Relaxed structures: RbBrCl2

In RbBrCl2, every Rb atom was replaced by Na, K or Cs. Each began in the structure of RbBrCl2, and the atoms and the lattice relaxed within its symmetry.

RbBrCl2 (R-3m), relaxed in PBEsol (VASP):
{"group": "R-3m", "cell": {"a": 5.954, "c": 11.592}, "sites": [["Br", "3b", 0, 0, 0.5], ["Cl", "6c", 0, 0, 0.2939], ["Rb", "3a", 0, 0, 0]]}

RbBrCl2 (R-3m), relaxed in vdW-DF2 (VASP):
{"group": "R-3m", "cell": {"a": 6.114, "c": 11.843}, "sites": [["Br", "3b", 0, 0, 0.5], ["Cl", "6c", 0, 0, 0.2888], ["Rb", "3a", 0, 0, 0]]}

RbBrCl2 (R-3m), relaxed in HISS (our DFT code):
{"group": "R-3m", "cell": {"a": 6.099, "c": 11.613}, "sites": [["Br", "3b", 0, 0, 0.5], ["Cl", "6c", 0, 0, 0.2959], ["Rb", "3a", 0, 0, 0]]}

RbBrCl2 (R-3m), relaxed in vdW-DF-cx (SIESTA):
{"group": "R-3m", "cell": {"a": 5.991, "c": 11.728}, "sites": [["Br", "3b", 0, 0, 0.5], ["Cl", "6c", 0, 0, 0.2922], ["Rb", "3a", 0, 0, 0]]}

NaBrCl2 (R-3m), unstable to distortion according to a learned potential, relaxed in r2SCAN (our DFT code) (doubtful: it relaxed to a cell whose proportions differ from the given one's by over 8%):
{"group": "R-3m", "cell": {"a": 5.796, "c": 10.959}, "sites": [["Br", "3b", 0, 0, 0.5], ["Cl", "6c", 0, 0, 0.2813], ["Na", "3a", 0, 0, 0]]}

NaBrCl2 (R-3m), unstable to distortion according to a learned potential, relaxed in HISS (our DFT code) (doubtful: it relaxed to a cell whose proportions differ from the given one's by over 8%):
{"group": "R-3m", "cell": {"a": 5.947, "c": 10.567}, "sites": [["Br", "3b", 0, 0, 0.5], ["Cl", "6c", 0, 0, 0.2766], ["Na", "3a", 0, 0, 0]]}

NaBrCl2 (R-3m), unstable to distortion according to a learned potential, relaxed in vdW-DF-cx (SIESTA):
{"group": "R-3m", "cell": {"a": 5.627, "c": 11.377}, "sites": [["Br", "3b", 0, 0, 0.5], ["Cl", "6c", 0, 0, 0.2864], ["Na", "3a", 0, 0, 0]]}

KBrCl2 (R-3m), unstable to distortion according to a learned potential, relaxed in vdW-DF2 (VASP):
{"group": "R-3m", "cell": {"a": 5.985, "c": 11.65}, "sites": [["Br", "3b", 0, 0, 0.5], ["Cl", "6c", 0, 0, 0.2857], ["K", "3a", 0, 0, 0]]}

KBrCl2 (R-3m), unstable to distortion according to a learned potential, relaxed in LDA (our DFT code):
{"group": "R-3m", "cell": {"a": 5.607, "c": 11.208}, "sites": [["Br", "3b", 0, 0, 0.5], ["Cl", "6c", 0, 0, 0.2885], ["K", "3a", 0, 0, 0]]}

KBrCl2 (R-3m), unstable to distortion according to a learned potential, relaxed in r2SCAN (our DFT code):
{"group": "R-3m", "cell": {"a": 5.91, "c": 11.484}, "sites": [["Br", "3b", 0, 0, 0.5], ["Cl", "6c", 0, 0, 0.2906], ["K", "3a", 0, 0, 0]]}

KBrCl2 (R-3m), unstable to distortion according to a learned potential, relaxed in HISS (our DFT code):
{"group": "R-3m", "cell": {"a": 5.967, "c": 11.439}, "sites": [["Br", "3b", 0, 0, 0.5], ["Cl", "6c", 0, 0, 0.293], ["K", "3a", 0, 0, 0]]}

KBrCl2 (R-3m), unstable to distortion according to a learned potential, relaxed in vdW-DF-cx (SIESTA):
{"group": "R-3m", "cell": {"a": 5.863, "c": 11.6}, "sites": [["Br", "3b", 0, 0, 0.5], ["Cl", "6c", 0, 0, 0.2901], ["K", "3a", 0, 0, 0]]}

CsBrCl2 (R-3m), relaxed in PBEsol (VASP):
{"group": "R-3m", "cell": {"a": 6.148, "c": 11.751}, "sites": [["Br", "3b", 0, 0, 0.5], ["Cl", "6c", 0, 0, 0.2966], ["Cs", "3a", 0, 0, 0]]}

CsBrCl2 (R-3m), relaxed in vdW-DF2 (VASP):
{"group": "R-3m", "cell": {"a": 6.333, "c": 12.11}, "sites": [["Br", "3b", 0, 0, 0.5], ["Cl", "6c", 0, 0, 0.2932], ["Cs", "3a", 0, 0, 0]]}

CsBrCl2 (R-3m), relaxed in HISS (our DFT code):
{"group": "R-3m", "cell": {"a": 6.301, "c": 11.854}, "sites": [["Br", "3b", 0, 0, 0.5], ["Cl", "6c", 0, 0, 0.2999], ["Cs", "3a", 0, 0, 0]]}

CsBrCl2 (R-3m), relaxed in vdW-DF-cx (SIESTA):
{"group": "R-3m", "cell": {"a": 6.152, "c": 11.872}, "sites": [["Br", "3b", 0, 0, 0.5], ["Cl", "6c", 0, 0, 0.2946], ["Cs", "3a", 0, 0, 0]]}

KBrCl2 (R-3m), held on the lattice of RbBrCl2, relaxed in PBEsol (VASP):
{"group": "R-3m", "cell": {"a": 5.954, "c": 11.592}, "sites": [["Br", "3b", 0, 0, 0.5], ["Cl", "6c", 0, 0, 0.2937], ["K", "3a", 0, 0, 0]]}

KBrCl2 (R-3m), held on the lattice of RbBrCl2, relaxed in vdW-DF2 (VASP):
{"group": "R-3m", "cell": {"a": 6.116, "c": 11.843}, "sites": [["Br", "3b", 0, 0, 0.5], ["Cl", "6c", 0, 0, 0.2883], ["K", "3a", 0, 0, 0]]}

KBrCl2 (R-3m), held on the lattice of RbBrCl2, relaxed in LDA (our DFT code):
{"group": "R-3m", "cell": {"a": 5.738, "c": 11.294}, "sites": [["Br", "3b", 0, 0, 0.5], ["Cl", "6c", 0, 0, 0.2896], ["K", "3a", 0, 0, 0]]}

KBrCl2 (R-3m), held on the lattice of RbBrCl2, relaxed in r2SCAN (our DFT code):
{"group": "R-3m", "cell": {"a": 6.044, "c": 11.65}, "sites": [["Br", "3b", 0, 0, 0.5], ["Cl", "6c", 0, 0, 0.293], ["K", "3a", 0, 0, 0]]}

KBrCl2 (R-3m), held on the lattice of RbBrCl2, relaxed in HISS (our DFT code):
{"group": "R-3m", "cell": {"a": 6.098, "c": 11.617}, "sites": [["Br", "3b", 0, 0, 0.5], ["Cl", "6c", 0, 0, 0.2957], ["K", "3a", 0, 0, 0]]}

KBrCl2 (R-3m), held on the lattice of RbBrCl2, relaxed in HSE06 (our DFT code):
{"group": "R-3m", "cell": {"a": 6.186, "c": 11.718}, "sites": [["Br", "3b", 0, 0, 0.5], ["Cl", "6c", 0, 0, 0.2961], ["K", "3a", 0, 0, 0]]}

KBrCl2 (R-3m), held on the lattice of RbBrCl2, relaxed in vdW-DF-cx (SIESTA):
{"group": "R-3m", "cell": {"a": 5.991, "c": 11.727}, "sites": [["Br", "3b", 0, 0, 0.5], ["Cl", "6c", 0, 0, 0.2919], ["K", "3a", 0, 0, 0]]}
